YGa2N3 (P21/m)

This crystal was built from YSc2N3 (P21/m; itself made from ScN by substitution) by replacing Sc by Ga.

Method
Our DFT code relaxed the cell in r2SCAN, with our DFT code's soft PAW datasets, plane waves to 500 eV, Gaussian smearing of 0.02 eV. That geometry also served for the hybrid HSE06 (our DFT code). A copy was also relaxed with PBEsol (our DFT code).

Computing times, on virtual CPUs of a shared Intel Xeon (Granite Rapids) server
Method | k-points | One run
r2SCAN (our DFT code) | 5×8×3 | 1.8 min on 1 CPU
r2SCAN (VASP) | 5×8×3 | not given
PBEsol (our DFT code) | 5×8×3 | 56 s on 1 CPU
r2SCAN+SOC (our DFT code) | 5×8×3 | 1.8 min on 6 CPUs
HSE06 (our DFT code) | 3×5×2 | 2.1 min on 2 CPUs
One run is the wall time to compute the 12-atom cell from scratch, at fixed geometry with those k-points, plus any analysis of its bands, orbitals and charges, which differs between methods.

An atom moved by 0.8 Å as the cell relaxed, so its bonds may not be those that it was built with. A machine-learned potential finds that this structure, once disturbed, distorts and gains at least 149 meV per atom.

Structure
The crystal is monoclinic (P21/m). Its primitive cell in extended XYZ format, in Å:
12
Lattice="5.7104 0 0.0021 0 3.1702 0 0.0021 0 8.6164" pbc="T T T"
N 1.058 2.378 6.713
N 3.829 0.793 7.884
N 4.039 2.378 4.679
N 4.654 0.793 1.906
N 1.673 0.793 3.939
N 1.884 2.378 0.734
Ga 3.85 2.378 0.541
Ga 1.862 0.793 8.077
Ga 2.076 2.378 5.132
Ga 3.636 0.793 3.487
Y 5.135 0.793 6.179
Y 0.577 2.378 2.439

Properties
Band gap (eV): r2SCAN gives 1.56, HSE06 gives 2.18, PBEsol gives 1.16
Formation energy (eV/atom): r2SCAN gives −0.739, PBEsol gives −0.668
Volume per atom (Å³): r2SCAN gives 13.00, PBEsol gives 12.82
Harmonic-mean electron mass (m_e): r2SCAN gives 0.259, PBEsol gives 0.241

In r2SCAN the gap is direct; the valence edge is mainly N p; the conduction edge is mainly N s and Ga s. Local-orbital PBEsol in the program SIESTA has no result, as its relaxation didn't settle in 14 steps.

Stability
At 0 K, PBEsol finds it unstable against strain.